Relaxed structures: HfSTe

One point defect at a time was put into HfSTe: Te-on-S antisite (site 3 of 4); Te vacancy (site 1 of 4); Te vacancy (site 4 of 4). The perfect cell has 36 atoms. Its lattice was held, and the atoms relaxed.

HfSTe (P3m1), relaxed in PBE+D3(BJ):
{"group": "P3m1", "cell": {"a": 3.734, "c": 24.955}, "sites": [["Hf", "1c", "2/3", "1/3", 0.0196], ["Hf", "1c", "2/3", "1/3", 0.2406], ["Hf", "1c", "2/3", "1/3", 0.4947], ["Hf", "1c", "2/3", "1/3", 0.7451], ["S", "1a", 0, 0, 0.0726], ["S", "1a", 0, 0, 0.551], ["S", "1b", "1/3", "2/3", 0.1877], ["S", "1b", "1/3", "2/3", 0.4385], ["Te", "1a", 0, 0, 0.3173], ["Te", "1a", 0, 0, 0.8197], ["Te", "1b", "1/3", "2/3", 0.6703], ["Te", "1b", "1/3", "2/3", 0.9429]]}

A neutral Te-on-S antisite (site 3 of 4) in HfSTe (P3m1), 36-atom cell, relaxed in PBE+D3(BJ):
{"group": "P31m", "cell": {"a": 6.467, "c": 24.955}, "sites": [["Hf", "3c", 0, 0.3332, 0.755], ["Hf", "3c", 0, 0.3333, 0.5043], ["Hf", "3c", 0, 0.3334, 0.2568], ["Hf", "3c", 0, 0.3435, 0.9865], ["S", "1a", 0, 0, 0.448], ["S", "2b", "1/3", "2/3", 0.448], ["S", "2b", "1/3", "2/3", 0.932], ["S", "3c", 0, 0.6655, 0.808], ["S", "3c", 0, 0.6667, 0.5603], ["Te", "1a", 0, 0, 0.1825], ["Te", "1a", 0, 0, 0.6785], ["Te", "1a", 0, 0, 0.9157], ["Te", "2b", "1/3", "2/3", 0.1822], ["Te", "2b", "1/3", "2/3", 0.6785], ["Te", "3c", 0, 0.6667, 0.3314], ["Te", "3c", 0, 0.6717, 0.0625]]}

A neutral Te vacancy (site 1 of 4) in HfSTe (P3m1), 36-atom cell, relaxed in PBE+D3(BJ):
{"group": "P31m", "cell": {"a": 6.467, "c": 24.955}, "sites": [["Hf", "3c", 0, 0.3333, 0.7588], ["Hf", "3c", 0, 0.3337, 0.5053], ["Hf", "3c", 0, 0.3339, 0.9795], ["Hf", "3c", 0, 0.3678, 0.2586], ["S", "1a", 0, 0, 0.4491], ["S", "1a", 0, 0, 0.9266], ["S", "2b", "1/3", "2/3", 0.4485], ["S", "2b", "1/3", "2/3", 0.9266], ["S", "3c", 0, 0.6667, 0.5614], ["S", "3c", 0, 0.6667, 0.8118], ["Te", "1a", 0, 0, 0.6821], ["Te", "2b", "1/3", "2/3", 0.1797], ["Te", "2b", "1/3", "2/3", 0.6821], ["Te", "3c", 0, 0.6681, 0.0563], ["Te", "3c", 0, 0.682, 0.3309]]}

A neutral Te vacancy (site 4 of 4) in HfSTe (P3m1), 36-atom cell, relaxed in PBE+D3(BJ):
{"group": "P31m", "cell": {"a": 6.467, "c": 24.955}, "sites": [["Hf", "3c", 0, 0.3333, 0.5052], ["Hf", "3c", 0, 0.3333, 0.2548], ["Hf", "3c", 0, 0.3337, 0.9803], ["Hf", "3c", 0, 0.3846, 0.7623], ["S", "1a", 0, 0, 0.4489], ["S", "1a", 0, 0, 0.9276], ["S", "2b", "1/3", "2/3", 0.4489], ["S", "2b", "1/3", "2/3", 0.9269], ["S", "3c", 0, 0.6669, 0.5616], ["S", "3c", 0, 0.7028, 0.8117], ["Te", "1a", 0, 0, 0.1801], ["Te", "2b", "1/3", "2/3", 0.1801], ["Te", "2b", "1/3", "2/3", 0.6809], ["Te", "3c", 0, 0.6667, 0.3295], ["Te", "3c", 0, 0.6668, 0.0569]]}
